Relaxed structures: V2Pd

In V2Pd, one Pd atom in 8 was replaced by Co or Cd. All runs used one cell of 24 atoms, in which the atoms and the lattice relaxed.

V2Pd (Fd-3m), relaxed in PBEsol (our DFT code):
{"group": "Fd-3m", "origin": 2, "cell": {"a": 6.843}, "sites": [["Pd", "8a", 0.125, 0.125, 0.125], ["V", "16d", 0, 0, 0.5]]}

V2Pd (Fd-3m), relaxed in GAM (VASP):
{"group": "Fd-3m", "origin": 2, "cell": {"a": 6.983}, "sites": [["Pd", "8a", 0.125, 0.125, 0.125], ["V", "16d", 0, 0, 0.5]]}

V2Pd (Fd-3m), relaxed in HSE06 (our DFT code):
{"group": "Fd-3m", "origin": 2, "cell": {"a": 6.871}, "sites": [["Pd", "8a", 0.125, 0.125, 0.125], ["V", "16d", 0, 0, 0.5]]}

V2Pd (Fd-3m), relaxed in HISS (our DFT code):
{"group": "Fd-3m", "origin": 2, "cell": {"a": 6.849}, "sites": [["Pd", "8a", 0.125, 0.125, 0.125], ["V", "16d", 0, 0, 0.5]]}

Co substituting for Pd in V2Pd (Fd-3m), 1 in 8, spin-polarized, relaxed in r2SCAN (our DFT code):
{"group": "P-43m", "cell": {"a": 6.872}, "sites": [["Co", "1a", 0, 0, 0], ["Pd", "3c", 0, 0.5, 0.5], ["Pd", "4e", 0.2492, 0.2492, 0.2492], ["V", "4e", 0.3741, 0.3741, 0.6259], ["V", "12i", 0.1239, 0.1239, 0.6288]]}

Co substituting for Pd in V2Pd (Fd-3m), 1 in 8, spin-polarized, relaxed in PBEsol (our DFT code):
{"group": "P-43m", "cell": {"a": 6.819}, "sites": [["Co", "1a", 0, 0, 0], ["Pd", "3c", 0, 0.5, 0.5], ["Pd", "4e", 0.2488, 0.2488, 0.2488], ["V", "4e", 0.3746, 0.3746, 0.6254], ["V", "12i", 0.1235, 0.1235, 0.6289]]}

Co substituting for Pd in V2Pd (Fd-3m), 1 in 8, spin-polarized, relaxed in GAM (VASP):
{"group": "P-43m", "cell": {"a": 6.962}, "sites": [["Co", "1a", 0, 0, 0], ["Pd", "3c", 0, 0.5, 0.5], ["Pd", "4e", 0.2496, 0.2496, 0.2496], ["V", "4e", 0.3744, 0.3744, 0.6256], ["V", "12i", 0.1239, 0.1239, 0.6283]]}

Co substituting for Pd in V2Pd (Fd-3m), 1 in 8, spin-polarized, relaxed in HSE06 (our DFT code):
{"group": "P-43m", "cell": {"a": 6.858}, "sites": [["Co", "1a", 0, 0, 0], ["Pd", "3c", 0, 0.5, 0.5], ["Pd", "4e", 0.2491, 0.2491, 0.2491], ["V", "4e", 0.3732, 0.3732, 0.6268], ["V", "12i", 0.1253, 0.1253, 0.6288]]}

Cd substituting for Pd in V2Pd (Fd-3m), 1 in 8, relaxed in r2SCAN (our DFT code):
{"group": "P-43m", "cell": {"a": 6.924}, "sites": [["Cd", "1a", 0, 0, 0], ["Pd", "3c", 0, 0.5, 0.5], ["Pd", "4e", 0.2506, 0.2506, 0.2506], ["V", "4e", 0.3751, 0.3751, 0.6249], ["V", "12i", 0.1275, 0.1275, 0.6217]]}

Cd substituting for Pd in V2Pd (Fd-3m), 1 in 8, relaxed in PBEsol (our DFT code):
{"group": "P-43m", "cell": {"a": 6.875}, "sites": [["Cd", "1a", 0, 0, 0], ["Pd", "3c", 0, 0.5, 0.5], ["Pd", "4e", 0.2506, 0.2506, 0.2506], ["V", "4e", 0.3751, 0.3751, 0.6249], ["V", "12i", 0.1274, 0.1274, 0.6218]]}

Cd substituting for Pd in V2Pd (Fd-3m), 1 in 8, relaxed in GAM (VASP):
{"group": "P-43m", "cell": {"a": 7.018}, "sites": [["Cd", "1a", 0, 0, 0], ["Pd", "3c", 0, 0.5, 0.5], ["Pd", "4e", 0.2504, 0.2504, 0.2504], ["V", "4e", 0.3753, 0.3753, 0.6247], ["V", "12i", 0.1272, 0.1272, 0.622]]}

Cd substituting for Pd in V2Pd (Fd-3m), 1 in 8, relaxed in HSE06 (our DFT code):
{"group": "P-43m", "cell": {"a": 6.904}, "sites": [["Cd", "1a", 0, 0, 0], ["Pd", "3c", 0, 0.5, 0.5], ["Pd", "4e", 0.2504, 0.2504, 0.2504], ["V", "4e", 0.3744, 0.3744, 0.6256], ["V", "12i", 0.1281, 0.1281, 0.6223]]}

Cd substituting for Pd in V2Pd (Fd-3m), 1 in 8, relaxed in HISS (our DFT code):
{"group": "P-43m", "cell": {"a": 6.887}, "sites": [["Cd", "1a", 0, 0, 0], ["Pd", "3c", 0, 0.5, 0.5], ["Pd", "4e", 0.2493, 0.2493, 0.2493], ["V", "4e", 0.3735, 0.3735, 0.6265], ["V", "12i", 0.1294, 0.1294, 0.6232]]}
